Relaxed structures: SnO

Biaxial strain was applied to SnO in the (010) plane. Positive strain is tensile. The atoms and the rest of the lattice relaxed, so that the only stress is the imposed one.

SnO (Pmn21), -1% biaxial strain in the (010) plane, relaxed in r2SCAN+rVV10 (our DFT code) (doubtful):
{"group": "Pmn2_1", "cell": {"a": 3.27, "b": 5.779, "c": 3.96}, "sites": [["O", "2a", 0, 0.8916, 0.7286], ["Sn", "2a", 0, 0.23, 0.5214]]}

SnO (Pmn21), -1% biaxial strain in the (010) plane, relaxed in rVV10 (VASP):
{"group": "Pmn2_1", "cell": {"a": 3.381, "b": 5.916, "c": 3.861}, "sites": [["O", "2a", 0, 0.882, 0.7158], ["Sn", "2a", 0, 0.2301, 0.5342]]}

SnO (Pmn21), -1% biaxial strain in the (010) plane, relaxed in LDA (CP2K):
{"group": "Pmn2_1", "cell": {"a": 3.265, "b": 5.716, "c": 3.738}, "sites": [["O", "2a", 0, 0.8829, 0.7162], ["Sn", "2a", 0, 0.2342, 0.5338]]}

SnO (Pmn21), -2% biaxial strain in the (010) plane, relaxed in r2SCAN+rVV10 (our DFT code) (doubtful):
{"group": "Pmn2_1", "cell": {"a": 3.237, "b": 5.8, "c": 3.92}, "sites": [["O", "2a", 0, 0.8899, 0.7246], ["Sn", "2a", 0, 0.2305, 0.5254]]}

SnO (Pmn21), -2% biaxial strain in the (010) plane, relaxed in rVV10 (VASP):
{"group": "Pmn2_1", "cell": {"a": 3.346, "b": 5.947, "c": 3.822}, "sites": [["O", "2a", 0, 0.8813, 0.7116], ["Sn", "2a", 0, 0.2304, 0.5384]]}

SnO (Pmn21), -2% biaxial strain in the (010) plane, relaxed in LDA (CP2K):
{"group": "Pmn2_1", "cell": {"a": 3.232, "b": 5.74, "c": 3.701}, "sites": [["O", "2a", 0, 0.8819, 0.7118], ["Sn", "2a", 0, 0.2346, 0.5382]]}

SnO (Pmn21), -3% biaxial strain in the (010) plane, relaxed in r2SCAN+rVV10 (our DFT code) (doubtful):
{"group": "Pmn2_1", "cell": {"a": 3.204, "b": 5.821, "c": 3.88}, "sites": [["O", "2a", 0, 0.8886, 0.7205], ["Sn", "2a", 0, 0.231, 0.5295]]}

SnO (Pmn21), -3% biaxial strain in the (010) plane, relaxed in rVV10 (VASP):
{"group": "Pmn2_1", "cell": {"a": 3.312, "b": 5.977, "c": 3.783}, "sites": [["O", "2a", 0, 0.8807, 0.7074], ["Sn", "2a", 0, 0.2307, 0.5426]]}

SnO (Pmn21), -3% biaxial strain in the (010) plane, relaxed in LDA (our DFT code):
{"group": "Pmn2_1", "cell": {"a": 3.193, "b": 5.761, "c": 3.594}, "sites": [["O", "2a", 0, 0.88, 0.7014], ["Sn", "2a", 0, 0.2368, 0.5486]]}

SnO (Pmn21), -3% biaxial strain in the (010) plane, other dimensions held, relaxed in r2SCAN+rVV10 (our DFT code) (doubtful):
{"group": "Pmn2_1", "cell": {"a": 3.204, "b": 5.758, "c": 3.88}, "sites": [["O", "2a", 0, 0.8874, 0.7205], ["Sn", "2a", 0, 0.2333, 0.5295]]}

SnO (Pmn21), -3% biaxial strain in the (010) plane, other dimensions held, relaxed in rVV10 (VASP):
{"group": "Pmn2_1", "cell": {"a": 3.312, "b": 5.886, "c": 3.783}, "sites": [["O", "2a", 0, 0.8788, 0.7072], ["Sn", "2a", 0, 0.2338, 0.5428]]}

SnO (Pmn21), -3% biaxial strain in the (010) plane, other dimensions held, relaxed in LDA (CP2K):
{"group": "Pmn2_1", "cell": {"a": 3.199, "b": 5.691, "c": 3.663}, "sites": [["O", "2a", 0, 0.88, 0.7077], ["Sn", "2a", 0, 0.2378, 0.5423]]}
